Relaxed structures: Ta2Mo2SSe7

One point defect at a time was put into Ta2Mo2SSe7: Mo vacancy (site 1 of 2); Mo vacancy (site 2 of 2); Ta vacancy (next to 3 S and 3 Se). The perfect cell has 36 atoms. Its lattice was held, and the atoms relaxed.

Ta2Mo2SSe7 (P3m1), relaxed in r2SCAN+D3(BJ) (VASP):
{"group": "P3m1", "cell": {"a": 3.362, "c": 25.715}, "sites": [["Mo", "1c", "2/3", "1/3", 0.1237], ["Mo", "1c", "2/3", "1/3", 0.6277], ["S", "1c", "2/3", "1/3", 0.8115], ["Se", "1b", "1/3", "2/3", 0.0601], ["Se", "1b", "1/3", "2/3", 0.1873], ["Se", "1b", "1/3", "2/3", 0.5641], ["Se", "1b", "1/3", "2/3", 0.6914], ["Se", "1c", "2/3", "1/3", 0.31], ["Se", "1c", "2/3", "1/3", 0.4414], ["Se", "1c", "2/3", "1/3", 0.9368], ["Ta", "1b", "1/3", "2/3", 0.3757], ["Ta", "1b", "1/3", "2/3", 0.8702]]}

Ta2Mo2SSe7 (P3m1), relaxed in PBE+D3(BJ) (GPAW):
{"group": "P3m1", "cell": {"a": 3.336, "c": 25.141}, "sites": [["Mo", "1c", "2/3", "1/3", 0.3726], ["Mo", "1c", "2/3", "1/3", 0.876], ["S", "1c", "2/3", "1/3", 0.1907], ["Se", "1b", "1/3", "2/3", 0.3069], ["Se", "1b", "1/3", "2/3", 0.4382], ["Se", "1b", "1/3", "2/3", 0.8104], ["Se", "1b", "1/3", "2/3", 0.9417], ["Se", "1c", "2/3", "1/3", 0.0608], ["Se", "1c", "2/3", "1/3", 0.5561], ["Se", "1c", "2/3", "1/3", 0.6924], ["Ta", "1b", "1/3", "2/3", 0.1298], ["Ta", "1b", "1/3", "2/3", 0.6243]]}

A neutral Mo vacancy (site 1 of 2) in Ta2Mo2SSe7 (P3m1), 36-atom cell, relaxed in r2SCAN+D3(BJ) (VASP):
{"group": "P31m", "cell": {"a": 5.824, "c": 25.715}, "sites": [["Mo", "1a", 0, 0, 0.6277], ["Mo", "2b", "1/3", "2/3", 0.1227], ["Mo", "2b", "1/3", "2/3", 0.6277], ["S", "1a", 0, 0, 0.8126], ["S", "2b", "1/3", "2/3", 0.8126], ["Se", "1a", 0, 0, 0.309], ["Se", "1a", 0, 0, 0.4403], ["Se", "1a", 0, 0, 0.938], ["Se", "2b", "1/3", "2/3", 0.309], ["Se", "2b", "1/3", "2/3", 0.4406], ["Se", "2b", "1/3", "2/3", 0.9381], ["Se", "3c", 0, 0.3333, 0.5641], ["Se", "3c", 0, 0.3334, 0.6914], ["Se", "3c", 0, 0.3435, 0.0603], ["Se", "3c", 0, 0.3515, 0.1873], ["Ta", "3c", 0, 0.3334, 0.8714], ["Ta", "3c", 0, 0.3338, 0.3746]]}

A neutral Mo vacancy (site 1 of 2) in Ta2Mo2SSe7 (P3m1), 36-atom cell, relaxed in PBE+D3(BJ) (GPAW):
{"group": "P31m", "cell": {"a": 5.778, "c": 25.141}, "sites": [["Mo", "1a", 0, 0, 0.6275], ["Mo", "2b", "1/3", "2/3", 0.1239], ["Mo", "2b", "1/3", "2/3", 0.6275], ["S", "1a", 0, 0, 0.8109], ["S", "2b", "1/3", "2/3", 0.8108], ["Se", "1a", 0, 0, 0.3059], ["Se", "1a", 0, 0, 0.442], ["Se", "1a", 0, 0, 0.9407], ["Se", "2b", "1/3", "2/3", 0.3055], ["Se", "2b", "1/3", "2/3", 0.4423], ["Se", "2b", "1/3", "2/3", 0.9409], ["Se", "3c", 0, 0.3333, 0.5618], ["Se", "3c", 0, 0.3334, 0.6933], ["Se", "3c", 0, 0.3367, 0.0592], ["Se", "3c", 0, 0.3385, 0.1891], ["Ta", "3c", 0, 0.3335, 0.8719], ["Ta", "3c", 0, 0.3342, 0.3738]]}

A neutral Mo vacancy (site 2 of 2) in Ta2Mo2SSe7 (P3m1), 36-atom cell, relaxed in r2SCAN+D3(BJ) (VASP):
{"group": "P31m", "cell": {"a": 5.824, "c": 25.715}, "sites": [["Mo", "1a", 0, 0, 0.124], ["Mo", "2b", "1/3", "2/3", 0.124], ["Mo", "2b", "1/3", "2/3", 0.6269], ["S", "1a", 0, 0, 0.8101], ["S", "2b", "1/3", "2/3", 0.8101], ["Se", "1a", 0, 0, 0.3115], ["Se", "1a", 0, 0, 0.4428], ["Se", "1a", 0, 0, 0.9354], ["Se", "2b", "1/3", "2/3", 0.3113], ["Se", "2b", "1/3", "2/3", 0.4429], ["Se", "2b", "1/3", "2/3", 0.9355], ["Se", "3c", 0, 0.3333, 0.1877], ["Se", "3c", 0, 0.3333, 0.0603], ["Se", "3c", 0, 0.3445, 0.564], ["Se", "3c", 0, 0.3494, 0.6909], ["Ta", "3c", 0, 0.3336, 0.8688], ["Ta", "3c", 0, 0.3337, 0.3772]]}

A neutral Mo vacancy (site 2 of 2) in Ta2Mo2SSe7 (P3m1), 36-atom cell, relaxed in PBE+D3(BJ) (GPAW):
{"group": "P31m", "cell": {"a": 5.778, "c": 25.141}, "sites": [["Mo", "1a", 0, 0, 0.1242], ["Mo", "2b", "1/3", "2/3", 0.1242], ["Mo", "2b", "1/3", "2/3", 0.627], ["S", "1a", 0, 0, 0.8073], ["S", "2b", "1/3", "2/3", 0.8071], ["Se", "1a", 0, 0, 0.3097], ["Se", "1a", 0, 0, 0.4457], ["Se", "1a", 0, 0, 0.9371], ["Se", "2b", "1/3", "2/3", 0.3095], ["Se", "2b", "1/3", "2/3", 0.4463], ["Se", "2b", "1/3", "2/3", 0.9372], ["Se", "3c", 0, 0.3333, 0.0583], ["Se", "3c", 0, 0.3333, 0.1898], ["Se", "3c", 0, 0.3359, 0.5624], ["Se", "3c", 0, 0.3375, 0.6922], ["Ta", "3c", 0, 0.3338, 0.868], ["Ta", "3c", 0, 0.334, 0.3779]]}

A neutral Ta vacancy (next to 3 S and 3 Se) in Ta2Mo2SSe7 (P3m1), 36-atom cell, relaxed in r2SCAN+D3(BJ) (VASP):
{"group": "P31m", "cell": {"a": 5.824, "c": 25.715}, "sites": [["Mo", "3c", 0, 0.6665, 0.6278], ["Mo", "3c", 0, 0.6671, 0.125], ["S", "3c", 0, 0.6785, 0.813], ["Se", "1a", 0, 0, 0.0609], ["Se", "1a", 0, 0, 0.1886], ["Se", "1a", 0, 0, 0.5642], ["Se", "1a", 0, 0, 0.6914], ["Se", "2b", "1/3", "2/3", 0.0615], ["Se", "2b", "1/3", "2/3", 0.1886], ["Se", "2b", "1/3", "2/3", 0.5642], ["Se", "2b", "1/3", "2/3", 0.6915], ["Se", "3c", 0, 0.3862, 0.9352], ["Se", "3c", 0, 0.6667, 0.442], ["Se", "3c", 0, 0.6667, 0.3107], ["Ta", "1a", 0, 0, 0.3764], ["Ta", "2b", "1/3", "2/3", 0.3764], ["Ta", "2b", "1/3", "2/3", 0.8615]]}

A neutral Ta vacancy (next to 3 S and 3 Se) in Ta2Mo2SSe7 (P3m1), 36-atom cell, relaxed in PBE+D3(BJ) (GPAW):
{"group": "P31m", "cell": {"a": 5.778, "c": 25.141}, "sites": [["Mo", "3c", 0, 0.6664, 0.6285], ["Mo", "3c", 0, 0.6667, 0.1234], ["S", "3c", 0, 0.682, 0.8133], ["Se", "1a", 0, 0, 0.0576], ["Se", "1a", 0, 0, 0.1891], ["Se", "1a", 0, 0, 0.5629], ["Se", "1a", 0, 0, 0.6941], ["Se", "2b", "1/3", "2/3", 0.0578], ["Se", "2b", "1/3", "2/3", 0.1891], ["Se", "2b", "1/3", "2/3", 0.5628], ["Se", "2b", "1/3", "2/3", 0.6943], ["Se", "3c", 0, 0.3463, 0.9368], ["Se", "3c", 0, "2/3", 0.4441], ["Se", "3c", 0, 0.6667, 0.3077], ["Ta", "1a", 0, 0, 0.3759], ["Ta", "2b", "1/3", "2/3", 0.3759], ["Ta", "2b", "1/3", "2/3", 0.8643]]}
